Computed properties of V3MnIr4 (Cmmm)

The starting structure is a calculated one, made by putting other elements into a structure from the Materials Project or the Crystallography Open Database and relaxing it with the learned potential PET-OMat.

How was it computed?
r2SCAN: meta-GGA DFT (VASP), gave the structure
PBEsol: plane-wave DFT (VASP), relaxed for itself
PET-OMat-S: machine-learned potential, relaxed for itself

Computing times, on virtual CPUs of a shared AMD EPYC server
Method | k-points | One run
r2SCAN (VASP) | 7×7×9 | not given
r2SCAN (GPAW) | 7×7×9 | 18 min on 8 CPUs
PBEsol (VASP) | 7×7×9 | not given
PET-OMat-S | n/a | under 1 s on 1 CPU
PBEsol+DMFT (w2dynamics) | 10×6×6 | not given
One run is the wall time to compute the 8-atom cell from scratch, at fixed geometry with those k-points, plus any analysis of its bands, orbitals and charges, which differs between methods. DMFT's k-points and times are for primitive cells, which can have fewer atoms, and one run covers its bands and all the iterations of its loop.

r2SCAN tends to overstate a metal's moments. The formation energy's elemental references include antiferromagnetic fcc Mn. The density of states is a broadened average over interpolated bands, and can be 20% or more from the value at the Fermi level itself. The spins were started parallel, and another order may lie lower.

Where are the atoms?
The crystal is orthorhombic (Cmmm). Its primitive cell in JSON:
{"lattice_angstrom": [[3.5769, -3.9142, 0.0], [3.5769, 3.9142, 0.0], [0.0, 0.0, 3.9414]], "species": ["V", "V", "V", "Mn", "Ir", "Ir", "Ir", "Ir"], "fractional": [[0.0, 0.0, 0.0], [0.7277, 0.2723, 0.5], [0.2723, 0.7277, 0.5], [0.5, 0.5, 0.0], [0.0, 0.5, 0.0], [0.5, 0.0, 0.0], [0.2305, 0.2305, 0.5], [0.7695, 0.7695, 0.5]]}

What does the calculation predict?
Property | Method and value
Formation energy (eV/atom) | PBEsol gives −0.459, PET-OMat-S gives −0.463
Spin moment per atom (μB) | PBEsol gives 0.08
Volume per atom (Å³) | PBEsol gives 13.28, PET-OMat-S gives 13.68
Bulk modulus (GPa) | PET-OMat-S gives 210
Density of states at E_F (states/eV per atom) | PBEsol gives 0.87

Dynamical mean-field theory (PBEsol+DMFT in w2dynamics; U = 6 eV and J = 0.76 eV on Mn d; U = 4.9 eV and J = 0.64 eV on V d) describes the paramagnet at 600 K. Such results depend on U and J. The paramagnet is a metal whose quasiparticles are damped, so its mass enhancement is rough. It has a mass enhancement of 2.2 and unscreened d moments of up to 1.9 μB.

What is known of its stability?
At 0 K, PET-OMat-S finds no imaginary vibration in a supercell of 64 atoms.